Relaxed structures from a DFT study of Hf on Zn's site in ZnTe (F-43m)

They can include metastable forms and reference structures, such as a clean host or a free molecule. Learned potentials proposed many of the starting structures, and made any amorphous part.

A periodic cell (HfTe27Zn26, charge -1, net moment 1 μB), relaxed in HSE06:
54
Lattice="9.1221 0 -9.1221 0 9.1221 -9.1221 9.1221 9.1221 0" pbc="T T T"
Te 10.613 10.569 -16.746
Te 13.604 13.568 -16.69
Te 16.549 16.674 -16.704
Zn 9.08 6.144 -15.218
Zn 12.243 9.244 -15.119
Zn 15.092 12.055 -15.117
Te 10.677 13.569 -13.754
Te 16.674 13.707 -13.757
Te 10.625 7.634 -13.721
Te 7.575 10.657 -13.697
Te 13.642 16.734 -13.723
Te 13.858 10.448 -13.506
Zn 12.25 12.055 -12.269
Zn 9.111 3.163 -12.219
Zn 12.145 6.119 -12.181
Zn 9.116 9.142 -12.175
Zn 15.177 15.213 -12.191
Te 16.516 10.89 -10.851
Te 10.667 16.67 -10.813
Te 10.633 4.591 -10.662
Te 7.572 7.611 -10.672
Te 13.62 7.604 -10.653
Te 4.545 10.657 -10.668
Te 10.627 10.671 -10.665
Te 7.572 13.739 -10.668
Te 13.616 13.706 -10.689
Hf 17.996 9.13 -9.364
Zn 3.033 6.141 -9.163
Zn 9.082 12.197 -9.16
Zn 12.087 3.015 -9.143
Zn 6.031 3.16 -9.131
Zn 15.015 6.019 -9.102
Zn 9.101 6.108 -9.143
Zn 6.067 9.14 -9.127
Zn 12.142 9.136 -9.148
Te 7.585 4.591 -7.609
Te 4.524 7.635 -7.612
Te 10.625 7.616 -7.624
Te 7.577 10.67 -7.615
Te 13.649 10.688 -7.64
Te 10.597 13.744 -7.648
Zn 6.012 0.068 -6.071
Zn 9.1 3.018 -6.149
Zn 6.062 6.117 -6.098
Zn 12.122 6.061 -6.119
Zn 9.1 9.136 -6.107
Zn 12.115 12.213 -6.129
Te 4.527 4.577 -4.594
Te 7.597 7.602 -4.63
Te 10.603 10.688 -4.596
Zn 9.137 6.019 -3.222
Zn 3.05 0.069 -3.111
Zn 6.066 3.089 -3.054
Zn 7.166 8.01 -1.966

A periodic cell (HfTe27Zn26, charge -2), relaxed in HSE06:
54
Lattice="9.1221 0 -9.1221 0 9.1221 -9.1221 9.1221 9.1221 0" pbc="T T T"
Te 10.596 10.637 -16.811
Te 16.6 16.78 -16.775
Te 13.608 13.628 -16.697
Zn 18.183 15.307 -15.311
Zn 12.202 9.291 -15.206
Zn 15.098 12.095 -15.122
Te 10.606 7.674 -13.775
Te 7.558 10.663 -13.764
Te 16.672 13.779 -13.797
Te 10.684 13.588 -13.678
Te 13.785 10.496 -13.568
Te 13.589 16.668 -13.613
Zn 12.129 6.177 -12.222
Zn 9.098 9.179 -12.202
Zn 12.345 12.167 -12.164
Zn 15.104 15.11 -12.092
Te 16.385 11.077 -11.163
Te 10.635 4.624 -10.706
Te 7.561 7.616 -10.7
Te 4.551 10.67 -10.681
Te 10.633 10.678 -10.677
Te 7.569 13.755 -10.664
Te 13.603 7.618 -10.644
Te 10.597 16.719 -10.61
Te 13.818 13.535 -10.488
Hf 17.81 9.505 -9.535
Zn 12.121 3.07 -9.175
Zn 9.052 6.08 -9.159
Zn 9.096 12.203 -9.162
Zn 12.235 15.167 -9.249
Zn 15.062 6.073 -9.088
Zn 6.062 9.13 -9.134
Zn 12.106 9.133 -9.122
Zn 6.946 2.005 -8.274
Te 7.499 4.577 -7.671
Te 10.61 13.751 -7.657
Te 4.498 7.633 -7.636
Te 10.582 7.583 -7.629
Te 7.565 10.681 -7.624
Te 13.565 10.62 -7.537
Zn 9.103 3.135 -6.17
Zn 6.044 6.11 -6.136
Zn 12.087 6.069 -6.083
Zn 9.077 9.139 -6.113
Zn 12.106 12.228 -6.11
Zn 15.063 9.061 -6.028
Te 4.522 4.597 -4.588
Te 7.61 7.556 -4.637
Te 10.633 10.654 -4.617
Zn 0.061 3.203 -3.227
Zn 6.086 3.089 -3.083
Zn 9.183 6.076 -3.141
Zn 12.103 9.133 -3.02
Zn 7.064 8.192 -2.092

A periodic cell (HfTe27Zn26, charge -3, net moment 1 μB), relaxed in HSE06:
54
Lattice="9.1221 0 -9.1221 0 9.1221 -9.1221 9.1221 9.1221 0" pbc="T T T"
Te 10.541 10.714 -16.816
Te 16.703 16.809 -16.81
Te 13.685 13.648 -16.683
Zn 12.12 9.326 -15.241
Zn 18.07 15.235 -15.236
Zn 15.144 18.178 -15.202
Zn 15.18 12.184 -15.044
Te 10.576 7.667 -13.793
Te 7.548 10.681 -13.735
Te 10.69 13.646 -13.676
Te 13.715 16.615 -13.663
Te 13.734 10.528 -13.633
Te 16.861 13.606 -13.631
Zn 12.09 6.171 -12.238
Zn 9.083 9.154 -12.201
Zn 12.326 12.178 -12.18
Zn 15.199 15 -12.167
Zn 12.168 18.171 -12.233
Te 16.211 11.239 -11.153
Te 10.606 4.606 -10.749
Te 7.534 7.606 -10.704
Te 13.586 7.598 -10.656
Te 4.495 10.679 -10.691
Te 10.608 10.687 -10.691
Te 7.557 13.773 -10.682
Te 10.558 16.812 -10.671
Te 13.732 13.609 -10.498
Hf 17.734 9.673 -9.631
Zn 12.121 15.237 -9.296
Zn 9.051 6.054 -9.202
Zn 12.082 9.123 -9.164
Zn 6.037 9.158 -9.159
Zn 9.072 12.21 -9.166
Zn 12.106 3.156 -9.139
Zn 15.106 6.132 -9.073
Zn 6.718 2.224 -8.475
Te 10.582 7.553 -7.661
Te 4.447 7.667 -7.666
Te 10.572 13.777 -7.67
Te 7.513 4.609 -7.622
Te 7.55 10.686 -7.631
Te 13.538 10.584 -7.533
Zn 9.087 9.129 -6.158
Zn 12.094 12.277 -6.153
Zn 9.107 3.146 -6.117
Zn 12.138 6.08 -6.107
Zn 5.998 6.173 -6.149
Te 7.595 7.593 -4.66
Te 10.719 10.588 -4.711
Te 4.514 4.617 -4.605
Zn 6.047 3.094 -3.063
Zn 9.172 6.127 -3.133
Zn 0.742 2.128 -2.323
Zn 6.994 8.311 -2.128

A periodic cell (HfTe27Zn26, charge -4), relaxed in HSE06:
54
Lattice="9.1221 0 -9.1221 0 9.1221 -9.1221 9.1221 9.1221 0" pbc="T T T"
Te 10.542 10.712 -16.814
Te 16.676 16.762 -16.772
Te 13.665 13.659 -16.69
Zn 12.119 9.358 -15.246
Zn 18.057 15.211 -15.21
Zn 15.164 12.214 -15.034
Te 10.573 7.676 -13.801
Te 7.537 10.694 -13.761
Te 10.681 13.66 -13.692
Te 13.692 16.662 -13.676
Te 13.734 10.534 -13.63
Te 16.845 13.61 -13.597
Zn 12.068 6.169 -12.23
Zn 9.076 9.177 -12.22
Zn 12.332 12.209 -12.194
Zn 15.178 15.045 -12.186
Te 16.229 11.1 -11.164
Te 10.571 4.632 -10.746
Te 7.531 7.635 -10.709
Te 13.565 7.598 -10.66
Te 4.477 10.692 -10.701
Te 10.609 10.704 -10.707
Te 7.543 13.759 -10.695
Te 10.599 16.758 -10.683
Te 13.777 13.601 -10.515
Hf 17.752 9.551 -9.618
Zn 12.163 15.203 -9.305
Zn 9.057 6.098 -9.183
Zn 6.023 9.178 -9.164
Zn 12.098 9.157 -9.159
Zn 9.071 12.216 -9.168
Zn 12.071 3.156 -9.138
Zn 15.103 6.132 -9.091
Zn 6.987 2.052 -8.307
Te 7.503 4.628 -7.666
Te 10.588 7.601 -7.655
Te 4.444 7.674 -7.667
Te 10.574 13.777 -7.669
Te 7.534 10.705 -7.629
Te 13.568 10.658 -7.607
Zn 9.107 3.158 -6.155
Zn 6.012 6.164 -6.174
Zn 12.08 12.228 -6.164
Zn 12.132 6.102 -6.11
Zn 15.111 9.096 -6.13
Zn 9.082 9.156 -6.143
Te 7.59 7.587 -4.68
Te 10.641 10.653 -4.677
Te 4.492 4.623 -4.626
Zn 6.027 3.096 -3.088
Zn 9.152 6.13 -3.131
Zn 12.115 9.091 -3.132
Zn 0.842 2.045 -2.128
Zn 7 8.238 -2.128

A periodic cell (HfTe27Zn26), relaxed in HSE06:
54
Lattice="9.1221 0 -9.1221 0 9.1221 -9.1221 9.1221 9.1221 0" pbc="T T T"
Te 10.596 10.516 -16.758
Te 13.598 13.557 -16.679
Te 16.555 16.68 -16.684
Zn 9.121 6.128 -15.193
Zn 12.257 9.229 -15.101
Zn 15.093 12.043 -15.112
Te 10.683 13.562 -13.753
Te 16.666 13.712 -13.761
Te 10.635 7.64 -13.704
Te 7.584 10.666 -13.683
Te 13.644 16.724 -13.731
Te 13.867 10.442 -13.491
Zn 9.156 3.194 -12.254
Zn 12.251 12.046 -12.264
Zn 12.154 6.114 -12.185
Zn 9.118 9.143 -12.163
Zn 15.186 15.227 -12.186
Te 16.558 10.903 -10.826
Te 10.7 16.674 -10.815
Te 10.637 4.599 -10.65
Te 7.574 7.617 -10.667
Te 4.556 10.662 -10.653
Te 10.628 10.675 -10.664
Te 7.58 13.744 -10.653
Te 13.617 13.709 -10.698
Te 13.621 7.601 -10.638
Zn 12.086 3.01 -9.154
Zn 9.087 12.187 -9.15
Zn 6.008 3.185 -9.098
Zn 14.999 5.995 -9.1
Zn 3.064 6.12 -9.12
Zn 9.102 6.124 -9.142
Zn 6.076 9.14 -9.12
Zn 12.134 9.154 -9.139
Te 7.595 4.597 -7.606
Te 4.537 7.639 -7.601
Te 10.623 7.625 -7.62
Te 7.576 10.672 -7.611
Te 13.647 10.695 -7.634
Te 10.6 13.74 -7.648
Zn 9.087 3.017 -6.143
Zn 6.063 6.115 -6.089
Zn 12.113 6.063 -6.125
Zn 9.101 9.147 -6.106
Zn 12.126 12.228 -6.122
Zn 6 0.098 -6.047
Te 4.538 4.579 -4.586
Te 7.604 7.601 -4.614
Te 10.615 10.69 -4.603
Zn 9.131 5.994 -3.228
Zn 3.085 0.097 -3.129
Zn 6.07 3.096 -3.045
Zn 7.108 7.984 -1.998
Hf 8.863 9.096 -0.283

A periodic cell (HfTe27Zn26, charge -2, net moment 2 μB), relaxed in HSE06:
54
Lattice="9.1221 0 -9.1221 0 9.1221 -9.1221 9.1221 9.1221 0" pbc="T T T"
Zn 15.145 15.207 -18.143
Te 13.562 13.528 -16.951
Te 16.781 16.804 -16.804
Te 10.701 10.798 -16.341
Zn 12.26 15.123 -15.372
Zn 15.222 12.462 -15.251
Zn 18.126 15.222 -15.162
Zn 12.226 9.129 -15.072
Te 13.834 16.593 -13.842
Te 10.623 7.61 -13.673
Te 13.74 10.757 -13.716
Te 10.68 13.78 -13.676
Te 7.552 10.681 -13.631
Te 16.922 13.535 -13.606
Zn 12.386 18.143 -12.371
Zn 15.368 15.122 -12.277
Zn 9.122 9.15 -12.155
Zn 15.11 9.153 -12.17
Zn 12.187 12.211 -12.179
Zn 12.109 6.117 -12.098
Te 10.779 16.782 -10.762
Te 10.561 4.594 -10.74
Te 7.593 7.611 -10.654
Te 4.598 10.602 -10.734
Te 10.647 10.689 -10.655
Te 16.404 10.816 -10.683
Te 13.681 13.78 -10.676
Te 13.665 7.616 -10.621
Te 7.617 13.767 -10.626
Hf 9.303 0.349 -9.255
Zn 9.156 6.08 -9.178
Zn 3.037 6.145 -9.148
Zn 6.107 9.179 -9.14
Zn 12.145 9.154 -9.121
Zn 9.126 12.21 -9.121
Zn 5.936 3.172 -9.035
Te 7.581 4.629 -7.583
Te 10.637 7.594 -7.619
Te 4.553 7.671 -7.604
Te 7.592 10.703 -7.6
Te 13.623 10.689 -7.564
Te 10.624 13.773 -7.617
Zn 6.129 0.036 -6.143
Zn 3.029 3.166 -6.078
Zn 6.083 6.174 -6.067
Zn 9.121 9.156 -6.124
Zn 9.022 3.185 -5.926
Te 10.773 10.565 -4.669
Te 4.561 4.645 -4.542
Te 7.607 7.676 -4.533
Zn 6.071 3.129 -3.001
Zn 9.161 6.152 -3.022
Zn 0.694 1.943 -2.321
Zn 2.314 2.257 -0.552

A periodic cell (HfTe27Zn26, charge +2), relaxed in DD-RSH-CAM:
54
Lattice="9.1221 0 -9.1221 0 9.1221 -9.1221 9.1221 9.1221 0" pbc="T T T"
Te 10.643 10.659 -16.726
Te 13.672 13.67 -16.7
Te 16.641 16.659 -16.637
Te 10.641 7.613 -13.667
Te 7.615 10.639 -13.658
Te 13.681 10.673 -13.685
Te 10.668 13.67 -13.694
Te 16.7 13.674 -13.673
Te 13.683 16.706 -13.683
Zn 6.097 6.105 -12.145
Zn 9.125 9.124 -12.135
Zn 12.146 12.153 -12.142
Te 16.706 10.68 -10.655
Te 13.691 13.674 -10.664
Te 10.733 16.66 -10.721
Te 10.636 4.584 -10.635
Te 7.603 7.604 -10.64
Te 13.67 7.611 -10.64
Te 4.587 10.64 -10.629
Te 10.64 10.639 -10.638
Te 7.615 13.675 -10.63
Zn 9.122 6.114 -9.121
Zn 6.108 9.124 -9.117
Zn 12.138 9.122 -9.124
Zn 9.123 12.143 -9.12
Hf 9.11 18.149 -9.133
Zn 6.025 3.107 -9.043
Zn 3.118 6.02 -9.048
Te 7.609 4.583 -7.606
Te 4.577 7.613 -7.6
Te 10.64 7.603 -7.603
Te 7.605 10.639 -7.603
Te 13.657 10.638 -7.613
Te 10.63 13.674 -7.612
Zn 3.04 3.056 -6.079
Zn 6.074 6.082 -6.069
Zn 12.148 6.105 -6.096
Zn 9.12 9.122 -6.105
Zn 6.102 12.154 -6.098
Zn 6.009 0.099 -6.006
Zn 9.052 3.102 -6.028
Zn 0.07 6.021 -6.003
Zn 3.092 9.08 -6.029
Te 4.561 4.555 -4.56
Te 7.605 7.61 -4.571
Te 10.628 10.637 -4.584
Zn 3.118 0.1 -3.113
Zn 0.075 3.106 -3.095
Zn 9.063 6.019 -3.112
Zn 6.026 9.078 -3.095
Zn 6.084 3.059 -3.039
Zn 3.051 6.083 -3.048
Zn 3.093 3.101 -0.071
Zn 6.008 6.019 -0.063

A periodic cell (HfTe27Zn26, charge +1, net moment 1 μB), relaxed in DD-RSH-CAM:
54
Lattice="9.1221 0 -9.1221 0 9.1221 -9.1221 9.1221 9.1221 0" pbc="T T T"
Te 10.697 10.698 -16.678
Te 13.664 13.667 -16.706
Te 16.606 16.629 -16.661
Te 10.637 7.612 -13.681
Te 7.61 10.635 -13.677
Te 13.681 10.666 -13.683
Te 10.656 13.681 -13.678
Te 16.71 13.681 -13.685
Te 13.683 16.714 -13.683
Zn 6.093 6.099 -12.153
Zn 9.124 9.128 -12.148
Zn 12.153 12.159 -12.146
Te 16.665 10.706 -10.696
Te 13.699 13.67 -10.656
Te 10.761 16.641 -10.701
Te 10.641 4.58 -10.641
Te 7.605 7.605 -10.64
Te 13.662 7.604 -10.646
Te 4.584 10.646 -10.643
Te 10.639 10.639 -10.638
Te 7.606 13.673 -10.638
Zn 6.05 3.079 -9.077
Zn 3.111 6.028 -9.073
Zn 9.123 6.103 -9.12
Zn 6.096 9.129 -9.122
Zn 12.151 9.129 -9.118
Zn 9.123 12.157 -9.12
Hf 9.112 18.189 -9.125
Te 7.604 4.578 -7.601
Te 4.584 7.604 -7.595
Te 10.639 7.605 -7.602
Te 7.605 10.639 -7.604
Te 13.663 10.645 -7.6
Te 10.639 13.673 -7.606
Zn 3.036 3.051 -6.07
Zn 6.086 6.085 -6.065
Zn 12.151 6.099 -6.087
Zn 9.121 9.128 -6.092
Zn 6.093 12.158 -6.094
Zn 6.035 0.05 -6.04
Zn 9.079 3.091 -6.04
Zn 0.041 6.048 -6.043
Zn 3.085 9.096 -6.044
Te 4.561 4.559 -4.561
Te 7.608 7.611 -4.56
Te 10.635 10.635 -4.567
Zn 3.091 0.053 -3.081
Zn 0.049 3.093 -3.081
Zn 6.089 3.052 -3.05
Zn 3.04 6.086 -3.053
Zn 9.087 6.053 -3.071
Zn 6.037 9.097 -3.078
Zn 3.072 3.076 -0.044
Zn 6.008 6.022 -0.044

A periodic cell (HfTe27Zn26, net moment 2 μB), relaxed in DD-RSH-CAM:
54
Lattice="9.1221 0 -9.1221 0 9.1221 -9.1221 9.1221 9.1221 0" pbc="T T T"
Te 13.68 13.682 -16.714
Te 16.661 16.637 -16.662
Te 10.726 10.728 -16.639
Zn 15.19 18.241 -15.19
Te 10.64 7.6 -13.68
Te 7.597 10.635 -13.686
Te 13.684 10.666 -13.681
Te 10.653 13.682 -13.685
Te 16.716 13.682 -13.679
Te 13.683 16.726 -13.682
Zn 6.083 6.093 -12.159
Zn 12.165 6.088 -12.164
Zn 3.054 9.119 -12.175
Zn 9.12 9.13 -12.162
Zn 12.156 12.169 -12.153
Te 16.646 10.722 -10.721
Te 10.703 16.638 -10.704
Te 10.643 4.569 -10.644
Te 7.602 7.603 -10.641
Te 13.679 7.6 -10.641
Te 4.558 10.635 -10.646
Te 10.64 10.638 -10.64
Te 7.598 13.67 -10.645
Te 13.686 13.682 -10.648
Hf 9.124 0.005 -9.118
Zn 6.055 3.07 -9.105
Zn 3.065 6.055 -9.106
Zn 9.123 6.091 -9.121
Zn 6.081 9.13 -9.123
Zn 12.164 9.13 -9.118
Zn 9.123 12.167 -9.12
Te 7.599 4.569 -7.6
Te 4.564 7.6 -7.603
Te 10.641 7.603 -7.602
Te 7.603 10.638 -7.603
Te 13.685 10.636 -7.598
Te 10.645 13.671 -7.599
Zn 3.044 3.036 -6.077
Zn 9.103 3.074 -6.05
Zn 0.015 6.054 -6.056
Zn 6.08 6.088 -6.078
Zn 12.163 6.095 -6.082
Zn 9.125 9.13 -6.079
Zn 6.091 12.169 -6.087
Zn 3.075 9.112 -6.046
Te 4.56 4.557 -4.561
Te 7.603 7.601 -4.564
Te 10.645 10.635 -4.558
Zn 0.017 3.071 -3.067
Zn 9.107 6.053 -3.065
Zn 6.051 9.113 -3.07
Zn 6.078 3.036 -3.043
Zn 3.07 3.074 -0.018
Zn 6.057 6.054 -0.014

A periodic cell (HfTe27Zn26, charge -1, net moment 1 μB), relaxed in DD-RSH-CAM:
54
Lattice="9.1221 0 -9.1221 0 9.1221 -9.1221 9.1221 9.1221 0" pbc="T T T"
Te 10.629 10.56 -16.732
Te 13.604 13.554 -16.672
Te 16.536 16.672 -16.711
Zn 9.078 6.149 -15.224
Zn 12.263 9.249 -15.099
Zn 15.089 12.035 -15.099
Te 10.695 13.555 -13.754
Te 16.668 13.714 -13.768
Te 10.625 7.639 -13.726
Te 7.579 10.662 -13.692
Te 13.642 16.724 -13.723
Te 13.895 10.41 -13.468
Zn 12.268 12.036 -12.271
Zn 9.106 3.161 -12.225
Zn 12.141 6.119 -12.188
Zn 9.117 9.14 -12.174
Zn 15.177 15.209 -12.19
Te 16.494 10.878 -10.874
Te 10.659 16.672 -10.821
Te 10.632 4.59 -10.66
Te 7.571 7.612 -10.672
Te 13.619 7.616 -10.665
Te 4.55 10.661 -10.663
Te 10.619 10.681 -10.666
Te 13.605 13.713 -10.694
Te 7.569 13.758 -10.672
Hf 18.008 9.158 -9.363
Zn 3.026 6.147 -9.165
Zn 12.139 9.144 -9.152
Zn 9.078 12.21 -9.165
Zn 12.088 3.012 -9.14
Zn 6.025 3.159 -9.135
Zn 14.997 6.013 -9.101
Zn 9.102 6.11 -9.143
Zn 6.068 9.139 -9.125
Te 7.587 4.59 -7.609
Te 4.518 7.64 -7.614
Te 10.625 7.622 -7.623
Te 7.576 10.681 -7.623
Te 13.65 10.685 -7.635
Te 10.597 13.746 -7.648
Zn 6.014 0.065 -6.064
Zn 9.103 3.015 -6.149
Zn 6.055 6.117 -6.102
Zn 12.12 6.061 -6.121
Zn 9.096 9.144 -6.11
Zn 12.114 12.213 -6.129
Te 4.528 4.576 -4.592
Te 7.587 7.613 -4.631
Te 10.607 10.684 -4.593
Zn 9.142 6.014 -3.237
Zn 3.056 0.065 -3.107
Zn 6.069 3.092 -3.05
Zn 7.163 8.005 -1.97

A periodic cell (HfTe27Zn26, charge -2), relaxed in DD-RSH-CAM:
54
Lattice="9.1221 0 -9.1221 0 9.1221 -9.1221 9.1221 9.1221 0" pbc="T T T"
Te 10.601 10.641 -16.801
Te 16.609 16.806 -16.803
Te 13.614 13.62 -16.676
Zn 18.176 15.324 -15.331
Zn 12.203 9.29 -15.197
Zn 15.098 12.079 -15.101
Te 10.598 7.67 -13.779
Te 7.556 10.668 -13.775
Te 16.671 13.797 -13.815
Te 10.708 13.571 -13.669
Te 13.803 10.454 -13.551
Te 13.593 16.649 -13.598
Zn 12.122 6.178 -12.226
Zn 9.096 9.183 -12.213
Zn 12.374 12.152 -12.152
Zn 15.106 15.087 -12.078
Te 16.374 11.064 -11.161
Te 10.633 4.618 -10.702
Te 7.56 7.623 -10.713
Te 4.559 10.672 -10.683
Te 10.621 10.689 -10.684
Te 7.566 13.773 -10.671
Te 13.601 7.625 -10.648
Te 10.596 16.703 -10.605
Te 13.828 13.521 -10.449
Hf 17.833 9.523 -9.551
Zn 12.127 3.069 -9.171
Zn 9.049 6.085 -9.169
Zn 9.089 12.213 -9.167
Zn 12.238 15.158 -9.243
Zn 15.059 6.075 -9.077
Zn 6.066 9.128 -9.134
Zn 12.096 9.141 -9.13
Zn 6.936 2.017 -8.275
Te 7.494 4.586 -7.682
Te 10.604 13.751 -7.654
Te 4.493 7.641 -7.638
Te 10.58 7.584 -7.631
Te 7.562 10.691 -7.63
Te 13.557 10.619 -7.536
Zn 9.104 3.144 -6.173
Zn 6.032 6.113 -6.139
Zn 12.086 6.07 -6.081
Zn 9.076 9.149 -6.12
Zn 12.098 12.234 -6.104
Zn 15.063 9.046 -6.029
Te 4.521 4.6 -4.581
Te 7.606 7.563 -4.648
Te 10.63 10.649 -4.605
Zn 0.05 3.206 -3.23
Zn 9.189 6.074 -3.155
Zn 6.094 3.09 -3.084
Zn 12.104 9.124 -3.012
Zn 7.057 8.185 -2.101

A periodic cell (HfTe27Zn26, charge -3, net moment 1 μB), relaxed in DD-RSH-CAM:
54
Lattice="9.1221 0 -9.1221 0 9.1221 -9.1221 9.1221 9.1221 0" pbc="T T T"
Te 10.54 10.714 -16.817
Te 16.709 16.812 -16.816
Te 13.692 13.636 -16.668
Zn 12.127 9.338 -15.234
Zn 18.061 15.23 -15.231
Zn 15.142 18.172 -15.205
Zn 15.191 12.172 -15.017
Te 10.573 7.673 -13.806
Te 7.544 10.685 -13.743
Te 10.706 13.635 -13.667
Te 13.727 16.596 -13.65
Te 13.766 10.487 -13.601
Te 16.903 13.576 -13.604
Zn 12.088 6.179 -12.253
Zn 9.081 9.156 -12.208
Zn 12.353 12.166 -12.169
Zn 15.212 14.967 -12.154
Zn 12.165 18.165 -12.235
Te 16.213 11.22 -11.163
Te 10.601 4.62 -10.761
Te 7.526 7.612 -10.712
Te 13.577 7.608 -10.662
Te 4.486 10.683 -10.694
Te 10.602 10.697 -10.699
Te 7.553 13.789 -10.686
Te 10.551 16.816 -10.663
Te 13.761 13.577 -10.456
Hf 17.74 9.677 -9.621
Zn 12.127 15.231 -9.305
Zn 9.042 6.058 -9.21
Zn 12.071 9.13 -9.168
Zn 6.03 9.16 -9.16
Zn 9.068 12.219 -9.171
Zn 12.101 3.163 -9.141
Zn 15.098 6.136 -9.07
Zn 6.702 2.236 -8.472
Te 10.578 7.55 -7.664
Te 4.434 7.673 -7.669
Te 10.566 13.789 -7.675
Te 7.503 4.622 -7.626
Te 7.542 10.696 -7.637
Te 13.521 10.584 -7.528
Zn 5.985 6.181 -6.152
Zn 9.08 9.135 -6.169
Zn 12.091 12.295 -6.156
Zn 9.106 3.153 -6.121
Zn 12.138 6.081 -6.107
Te 7.588 7.602 -4.668
Te 10.723 10.588 -4.728
Te 4.52 4.619 -4.6
Zn 6.051 3.093 -3.059
Zn 9.176 6.131 -3.14
Zn 0.744 2.147 -2.345
Zn 6.984 8.302 -2.137

A periodic cell (HfTe27Zn26, charge -4), relaxed in DD-RSH-CAM:
54
Lattice="9.1221 0 -9.1221 0 9.1221 -9.1221 9.1221 9.1221 0" pbc="T T T"
Te 10.538 10.712 -16.817
Te 16.682 16.76 -16.771
Te 13.672 13.649 -16.676
Zn 12.126 9.373 -15.24
Zn 18.049 15.2 -15.2
Zn 15.174 12.203 -15.007
Te 10.571 7.683 -13.817
Te 7.533 10.698 -13.77
Te 10.696 13.65 -13.684
Te 13.702 16.649 -13.667
Te 13.766 10.495 -13.597
Te 16.881 13.579 -13.565
Zn 12.063 6.176 -12.246
Zn 9.075 9.178 -12.228
Zn 12.359 12.198 -12.184
Zn 15.189 15.018 -12.175
Te 16.236 11.089 -11.157
Te 10.562 4.643 -10.759
Te 7.524 7.643 -10.716
Te 13.554 7.605 -10.666
Te 4.467 10.696 -10.704
Te 10.603 10.715 -10.716
Te 7.539 13.771 -10.699
Te 10.601 16.756 -10.677
Te 13.809 13.569 -10.479
Hf 17.761 9.541 -9.61
Zn 12.174 15.192 -9.312
Zn 9.05 6.104 -9.19
Zn 6.015 9.179 -9.165
Zn 12.088 9.165 -9.166
Zn 9.067 12.223 -9.172
Zn 12.066 3.162 -9.139
Zn 15.096 6.135 -9.089
Zn 6.976 2.065 -8.302
Te 7.49 4.639 -7.674
Te 10.586 7.601 -7.656
Te 4.429 7.681 -7.67
Te 10.569 13.79 -7.674
Te 7.525 10.715 -7.634
Te 13.557 10.667 -7.613
Zn 9.105 3.164 -6.159
Zn 5.996 6.17 -6.179
Zn 9.075 9.165 -6.152
Zn 12.076 12.245 -6.168
Zn 12.133 6.103 -6.109
Zn 15.106 9.094 -6.136
Te 7.584 7.593 -4.691
Te 10.636 10.662 -4.687
Te 4.495 4.624 -4.622
Zn 6.029 3.094 -3.086
Zn 9.155 6.132 -3.136
Zn 12.11 9.088 -3.137
Zn 0.849 2.057 -2.139
Zn 6.987 8.227 -2.141

A periodic cell (HfTe27Zn26), relaxed in DD-RSH-CAM:
54
Lattice="9.1221 0 -9.1221 0 9.1221 -9.1221 9.1221 9.1221 0" pbc="T T T"
Te 10.622 10.509 -16.73
Te 13.591 13.537 -16.659
Te 16.545 16.686 -16.701
Zn 9.113 6.136 -15.203
Zn 12.286 9.229 -15.071
Zn 15.092 12.023 -15.093
Te 10.703 13.544 -13.76
Te 16.662 13.718 -13.769
Te 10.63 7.641 -13.708
Te 7.585 10.668 -13.675
Te 13.645 16.719 -13.729
Te 13.913 10.404 -13.445
Zn 9.148 3.192 -12.256
Zn 12.27 12.025 -12.266
Zn 12.151 6.113 -12.192
Zn 9.119 9.141 -12.161
Zn 15.186 15.223 -12.186
Te 16.522 10.885 -10.86
Te 10.688 16.675 -10.828
Te 7.572 7.617 -10.669
Te 4.564 10.666 -10.652
Te 10.62 10.686 -10.663
Te 13.609 13.715 -10.703
Te 7.578 13.772 -10.654
Te 10.634 4.6 -10.65
Te 13.616 7.611 -10.644
Zn 12.083 3.006 -9.155
Zn 9.081 12.201 -9.157
Zn 6.004 3.183 -9.103
Zn 14.979 5.988 -9.091
Zn 3.054 6.126 -9.124
Zn 9.102 6.127 -9.143
Zn 6.08 9.139 -9.12
Zn 12.13 9.161 -9.141
Te 7.597 4.599 -7.61
Te 4.534 7.642 -7.605
Te 10.623 7.63 -7.62
Te 7.577 10.684 -7.617
Te 13.65 10.692 -7.631
Te 10.597 13.744 -7.647
Zn 9.085 3.015 -6.145
Zn 6.055 6.112 -6.092
Zn 12.113 6.067 -6.126
Zn 9.1 9.156 -6.11
Zn 12.123 12.227 -6.126
Zn 6.005 0.094 -6.041
Te 4.538 4.575 -4.585
Te 7.597 7.612 -4.62
Te 10.618 10.69 -4.6
Zn 9.138 5.988 -3.249
Zn 3.091 0.096 -3.127
Zn 6.078 3.104 -3.038
Zn 7.103 7.977 -2.004
Hf 8.873 9.127 -0.272

A periodic cell (HfTe27Zn26, charge -2, net moment 2 μB), relaxed in DD-RSH-CAM:
54
Lattice="9.1221 0 -9.1221 0 9.1221 -9.1221 9.1221 9.1221 0" pbc="T T T"
Zn 15.131 15.19 -18.134
Te 13.53 13.484 -16.984
Te 16.779 16.789 -16.804
Te 10.697 10.802 -16.324
Zn 12.263 15.104 -15.389
Zn 15.223 12.478 -15.255
Zn 12.232 9.127 -15.068
Zn 18.115 15.206 -15.149
Te 13.844 16.569 -13.852
Te 10.62 7.608 -13.678
Te 13.751 10.767 -13.724
Te 10.686 13.791 -13.67
Te 7.546 10.68 -13.626
Te 16.953 13.489 -13.579
Zn 12.392 18.143 -12.38
Zn 15.387 15.101 -12.28
Zn 9.122 9.147 -12.155
Zn 15.111 9.156 -12.17
Zn 12.189 12.209 -12.182
Zn 12.111 6.12 -12.101
Te 10.552 4.593 -10.757
Te 10.773 16.805 -10.758
Te 7.59 7.61 -10.654
Te 4.603 10.606 -10.735
Te 10.648 10.69 -10.658
Te 16.405 10.823 -10.678
Te 13.677 13.79 -10.683
Te 13.669 7.616 -10.617
Te 7.622 13.773 -10.622
Hf 9.296 0.352 -9.237
Zn 9.155 6.077 -9.181
Zn 3.03 6.152 -9.153
Zn 6.107 9.18 -9.138
Zn 12.143 9.152 -9.121
Zn 9.126 12.207 -9.12
Zn 5.929 3.179 -9.033
Te 7.582 4.63 -7.584
Te 10.636 7.591 -7.618
Te 4.551 7.672 -7.609
Te 7.587 10.708 -7.596
Te 13.619 10.69 -7.56
Te 10.62 13.781 -7.62
Zn 6.13 0.035 -6.146
Zn 3.029 3.179 -6.08
Zn 6.086 6.181 -6.07
Zn 9.116 9.155 -6.128
Zn 9.017 3.192 -5.915
Te 10.774 10.57 -4.683
Te 4.567 4.652 -4.543
Te 7.611 7.678 -4.529
Zn 6.074 3.138 -2.997
Zn 9.164 6.159 -3.015
Zn 0.689 1.962 -2.33
Zn 2.326 2.275 -0.534
